PbMn3V4O12 (Im-3)

PbMn3V4O12 was built from CaMn3V4O12 (C2/m) by replacing Ca by Pb.

How was it computed?
PBE: plane-wave DFT (VASP), gave the structure
MACE-MPA-0: machine-learned potential, relaxed for itself
LDA: all-electron DFT (FLEUR), at the PBE geometry

Computing times, on virtual CPUs of a shared server
Method | k-points | One run
PBE (VASP) | 7×7×7 | not given
LDA (FLEUR) | 7×7×7 | 18 min on 8 CPUs
MACE-MPA-0 | n/a | under 1 s on 1 CPU
One run is the wall time to compute the 20-atom cell from scratch, at fixed geometry with those k-points, plus any analysis of its bands, orbitals and charges, which differs between methods.

The density of states is a broadened average over interpolated bands, and can be 20% or more from the value at the Fermi level itself. PBE often misses the gap of magnetic compounds like this one. The formation energy's elemental references include antiferromagnetic fcc Mn. Bulk PbMn3V4O12 was computed with parallel spins. At its relaxed geometry under PBE, one antiparallel start ends about 60 meV per magnetic atom higher, and no other order was tried.

Where are the atoms?
data_PbMn3V4O12
_symmetry_space_group_name_H-M 'Im-3'
_symmetry_Int_Tables_number 204
_cell_length_a 7.487
_cell_length_b 7.487
_cell_length_c 7.487
_cell_angle_alpha 90
_cell_angle_beta 90
_cell_angle_gamma 90
loop_
_atom_site_label
_atom_site_fract_x
_atom_site_fract_y
_atom_site_fract_z
O1 0 0.1832 0.311
Pb1 0 0 0
V1 0.25 0.25 0.25
Mn1 0 0 0.5

What does the calculation predict?
Property | Method and value
Formation energy (eV/atom) | PBE gives −1.977
Spin moment per atom (μB) | PBE gives 0.95, LDA gives 0.92
Volume per atom (Å³) | PBE gives 10.49, MACE-MPA-0 gives 10.95
Density of states within 0.4 eV of E_F (states/eV per atom) | PBE gives 0.42, LDA gives 0.54

It has no band gap in PBE, and the states at the Fermi level are mainly V d.

What is known of its stability?
At 0 K, MACE-MPA-0 finds it unstable, with imaginary vibration at the zone centre (down to 236i cm⁻¹).